Relaxed structures: AgCuAl3

In AgCuAl3, every Ag atom was replaced by Ti, Rh or Ir. Each began in the structure of AgCuAl3, and the atoms and the lattice relaxed within its symmetry.

AgCuAl3 (I4mm), relaxed in optB88-vdW (VASP):
{"group": "I4mm", "cell": {"a": 2.824, "c": 19.602}, "sites": [["Ag", "2a", 0, 0, 0.3946], ["Al", "2a", 0, 0, 0.0035], ["Al", "2a", 0, 0, 0.6127], ["Al", "2a", 0, 0, 0.7876], ["Cu", "2a", 0, 0, 0.2015]]}

AgCuAl3 (I4mm), relaxed in mBEEF (VASP):
{"group": "I4mm", "cell": {"a": 2.81, "c": 18.991}, "sites": [["Ag", "2a", 0, 0, 0.3943], ["Al", "2a", 0, 0, 0.0029], ["Al", "2a", 0, 0, 0.6135], ["Al", "2a", 0, 0, 0.7879], ["Cu", "2a", 0, 0, 0.2015]]}

AgCuAl3 (I4mm), relaxed in HSE06 (our DFT code):
{"group": "I4mm", "cell": {"a": 2.829, "c": 19.344}, "sites": [["Ag", "2a", 0, 0, 0.3949], ["Al", "2a", 0, 0, 0.0054], ["Al", "2a", 0, 0, 0.612], ["Al", "2a", 0, 0, 0.7868], ["Cu", "2a", 0, 0, 0.2008]]}

TiCuAl3 (I4mm), unstable to distortion according to a learned potential, relaxed in optB88-vdW (VASP):
{"group": "I4mm", "cell": {"a": 2.917, "c": 17.784}, "sites": [["Al", "2a", 0, 0, 0.002], ["Al", "2a", 0, 0, 0.6118], ["Al", "2a", 0, 0, 0.7897], ["Cu", "2a", 0, 0, 0.2], ["Ti", "2a", 0, 0, 0.3964]]}

TiCuAl3 (I4mm), unstable to distortion according to a learned potential, relaxed in r2SCAN (VASP):
{"group": "I4mm", "cell": {"a": 2.936, "c": 17.134}, "sites": [["Al", "2a", 0, 0, 0.0049], ["Al", "2a", 0, 0, 0.6117], ["Al", "2a", 0, 0, 0.7875], ["Cu", "2a", 0, 0, 0.1971], ["Ti", "2a", 0, 0, 0.3988]]}

TiCuAl3 (I4mm), unstable to distortion according to a learned potential, relaxed in mBEEF (VASP):
{"group": "I4mm", "cell": {"a": 2.908, "c": 17.429}, "sites": [["Al", "2a", 0, 0, 0.0027], ["Al", "2a", 0, 0, 0.6133], ["Al", "2a", 0, 0, 0.7883], ["Cu", "2a", 0, 0, 0.1983], ["Ti", "2a", 0, 0, 0.3975]]}

TiCuAl3 (I4mm), unstable to distortion according to a learned potential, relaxed in HSE06 (our DFT code):
{"group": "I4mm", "cell": {"a": 2.945, "c": 17.268}, "sites": [["Al", "2a", 0, 0, 0.0029], ["Al", "2a", 0, 0, 0.611], ["Al", "2a", 0, 0, 0.7897], ["Cu", "2a", 0, 0, 0.1975], ["Ti", "2a", 0, 0, 0.399]]}

RhCuAl3 (I4mm), unstable to distortion according to a learned potential, relaxed in optB88-vdW (VASP):
{"group": "I4mm", "cell": {"a": 2.964, "c": 16.189}, "sites": [["Al", "2a", 0, 0, 0.6105], ["Al", "2a", 0, 0, 0.8013], ["Al", "2a", 0, 0, 0.9884], ["Cu", "2a", 0, 0, 0.2053], ["Rh", "2a", 0, 0, 0.3945]]}

RhCuAl3 (I4mm), unstable to distortion according to a learned potential, relaxed in mBEEF (VASP):
{"group": "I4mm", "cell": {"a": 2.948, "c": 15.759}, "sites": [["Al", "2a", 0, 0, 0.6111], ["Al", "2a", 0, 0, 0.801], ["Al", "2a", 0, 0, 0.9882], ["Cu", "2a", 0, 0, 0.2039], ["Rh", "2a", 0, 0, 0.3957]]}

IrCuAl3 (I4mm), unstable to distortion according to a learned potential, relaxed in optB88-vdW (VASP):
{"group": "I4mm", "cell": {"a": 2.937, "c": 16.668}, "sites": [["Al", "2a", 0, 0, 0.6113], ["Al", "2a", 0, 0, 0.7999], ["Al", "2a", 0, 0, 0.9893], ["Cu", "2a", 0, 0, 0.2061], ["Ir", "2a", 0, 0, 0.3934]]}

IrCuAl3 (I4mm), unstable to distortion according to a learned potential, relaxed in r2SCAN (VASP):
{"group": "I4mm", "cell": {"a": 2.924, "c": 16.224}, "sites": [["Al", "2a", 0, 0, 0.6114], ["Al", "2a", 0, 0, 0.7991], ["Al", "2a", 0, 0, 0.9907], ["Cu", "2a", 0, 0, 0.2042], ["Ir", "2a", 0, 0, 0.3945]]}

IrCuAl3 (I4mm), unstable to distortion according to a learned potential, relaxed in mBEEF (VASP):
{"group": "I4mm", "cell": {"a": 2.909, "c": 16.233}, "sites": [["Al", "2a", 0, 0, 0.612], ["Al", "2a", 0, 0, 0.7997], ["Al", "2a", 0, 0, 0.9891], ["Cu", "2a", 0, 0, 0.205], ["Ir", "2a", 0, 0, 0.3941]]}

IrCuAl3 (I4mm), unstable to distortion according to a learned potential, relaxed in HSE06 (our DFT code):
{"group": "I4mm", "cell": {"a": 2.937, "c": 16.19}, "sites": [["Al", "2a", 0, 0, 0.6107], ["Al", "2a", 0, 0, 0.8], ["Al", "2a", 0, 0, 0.9906], ["Cu", "2a", 0, 0, 0.2042], ["Ir", "2a", 0, 0, 0.3944]]}

RhCuAl3 (I4mm), held on the lattice of AgCuAl3, relaxed in PBEsol (our DFT code):
{"group": "I4mm", "cell": {"a": 2.797, "c": 19.202}, "sites": [["Al", "2a", 0, 0, 0.6119], ["Al", "2a", 0, 0, 0.805], ["Al", "2a", 0, 0, 0.9818], ["Cu", "2a", 0, 0, 0.2071], ["Rh", "2a", 0, 0, 0.3941]]}

RhCuAl3 (I4mm), held on the lattice of AgCuAl3, relaxed in optB88-vdW (VASP):
{"group": "I4mm", "cell": {"a": 2.824, "c": 19.602}, "sites": [["Al", "2a", 0, 0, 0.6119], ["Al", "2a", 0, 0, 0.8058], ["Al", "2a", 0, 0, 0.9804], ["Cu", "2a", 0, 0, 0.2082], ["Rh", "2a", 0, 0, 0.3938]]}

RhCuAl3 (I4mm), held on the lattice of AgCuAl3, relaxed in r2SCAN (VASP):
{"group": "I4mm", "cell": {"a": 2.793, "c": 19.328}, "sites": [["Al", "2a", 0, 0, 0.61], ["Al", "2a", 0, 0, 0.8058], ["Al", "2a", 0, 0, 0.9829], ["Cu", "2a", 0, 0, 0.2064], ["Rh", "2a", 0, 0, 0.3949]]}

RhCuAl3 (I4mm), held on the lattice of AgCuAl3, relaxed in HSE06 (our DFT code):
{"group": "I4mm", "cell": {"a": 2.837, "c": 19.206}, "sites": [["Al", "2a", 0, 0, 0.6091], ["Al", "2a", 0, 0, 0.8081], ["Al", "2a", 0, 0, 0.9804], ["Cu", "2a", 0, 0, 0.2075], ["Rh", "2a", 0, 0, 0.3948]]}
